Trigonal Sc4Al3N7 from first principles

Sc4Al3N7 was modelled from Sc4Al3N7 (R-3m; itself made from ScN by substitution) by rearranging the Al and Sc atoms into a pattern of space group R3m.

r2SCAN: meta-GGA DFT (VASP), gave the structure
r2SCAN0: hybrid DFT (VASP), at the r2SCAN geometry
PBEsol: plane-wave DFT (VASP), relaxed for itself

Computing times, on virtual CPUs of a shared Intel Xeon server
Method | k-points | One run
r2SCAN (VASP) | 9×9×9 | 2.5 min on 8 CPUs
PBEsol (VASP) | 9×9×9 | 2.4 min on 4 CPUs
SCAN (VASP) | 9×9×9 | 23 min on 4 CPUs
r2SCAN0 (VASP) | 5×5×5 | 95 min on 16 CPUs
One run is the wall time to compute the 14-atom cell from scratch, at fixed geometry with those k-points, plus any analysis of its bands, orbitals and charges, which differs between methods.

The r2SCAN0 k-mesh misses a band edge, which was reached by a step of 0.23 eV along the r2SCAN bands.

The crystal is trigonal, R3m (No. 160, hexagonal axes), with a = 3.058 Å, c = 52.301 Å. Its sites are N 3a (0, 0, 0.3561), 3a (0, 0, 0.0663), 3a (0, 0, 0.7838), 3a (0, 0, 0.4936), 3a (0, 0, 0.2110), 3a (0, 0, 0.9284), 3a (0, 0, 0.6458); Al 3a (0, 0, 0.0006), 3a (0, 0, 0.1387), 3a (0, 0, 0.7115); Sc 3a (0, 0, 0.8523), 3a (0, 0, 0.4251), 3a (0, 0, 0.5697), 3a (0, 0, 0.2871). Sc has 6 N at 2.21 Å; Al has 6 N at 2.09 to 2.11 Å.

Property | r2SCAN | r2SCAN0 | PBEsol
Band gap (eV) | 0.68 | 2.29 | 0.22
Formation energy (eV/atom) | −1.817 | n/a | −1.719
Volume per atom (Å³) | 10.08 | n/a | 9.97
Harmonic-mean electron mass (m_e) | 0.403 | n/a | n/a
Harmonic-mean hole mass (m_e) | 0.46 | n/a | n/a

In r2SCAN the gap is indirect; the valence edge is mainly N p; the conduction edge is mainly Sc d.

At 0 K, the machine-learned potential MACE-MPA-0 finds no imaginary vibration in a supercell of 56 atoms. In r2SCAN another ordering, of space group R-3m, lies 4 meV/atom lower.